Computed properties of SrSnS3 (R-3c)

This crystal was derived from BaHfS3 (R-3c) by replacing Hf by Sn, then replacing Ba by Sr.

Our DFT code relaxed the cell in HSE06, with our DFT code's soft PAW datasets, plane waves to 420 eV, Gaussian smearing of 0.02 eV. A copy was also relaxed with r2SCAN (our DFT code) and the hybrid r2SCANh+SOC (our DFT code).

Computing times, on virtual CPUs of a shared AMD EPYC server
Method | k-points | One run
HSE06 (our DFT code) | 5×5×5 | 46 s on 4 CPUs
r2SCAN (our DFT code) | 5×5×5 | 38 s on 1 CPU
MGGAC (VASP) | 5×5×5 | not given
revTPSS (VASP) | 5×5×5 | not given
r2SCANh+SOC (our DFT code) | 3×3×3 | 2.3 min on 4 CPUs
One run is the wall time to compute the 10-atom cell from scratch, at fixed geometry with those k-points, plus any analysis of its bands, orbitals and charges, which differs between methods. Semilocal runs correct the energies, forces and stresses of r2SCANh+SOC (our DFT code) for a coarse k-mesh, and a single run's time leaves them out.

A machine-learned potential finds that this structure, once disturbed, distorts and gains at least 28 meV per atom. The formation energy's elemental references include the S8 molecule. r2SCANh is a global hybrid on r2SCAN.

The crystal is trigonal (R-3c). Its primitive cell in extended XYZ format, in Å:
10
Lattice="3.5681 2.06 5.428 -3.5681 2.06 5.428 0 -4.1201 5.428" pbc="T T T"
S -0.652 2.06 9.499
S 0.652 -2.06 6.785
S -1.458 -1.595 9.499
S 1.458 1.595 6.785
S 2.11 -0.465 9.499
S -2.11 0.465 6.785
Sr 0 0 4.071
Sr 0 0 12.213
Sn 0 0 0
Sn 0 0 8.142

Band gap (eV): HSE06 gives 1.04, r2SCAN gives 0.66, r2SCANh+SOC gives 1.14
Formation energy (eV/atom): HSE06 gives −1.055, r2SCAN gives −1.182
Volume per atom (Å³): HSE06 gives 23.94, r2SCAN gives 24.16, r2SCANh+SOC gives 23.95
Harmonic-mean electron mass (m_e): r2SCAN gives 0.720

In HSE06 the gap is direct. Local-orbital PBEsol+D3 in the program SIESTA disagrees on the harmonic-mean electron mass, giving 0.405 m_e. MGGAC in the program VASP disagrees on the harmonic-mean electron mass, giving 0.993 m_e.

At 0 K, HSE06 finds it unstable, with imaginary vibration at the zone centre (down to 79i cm⁻¹).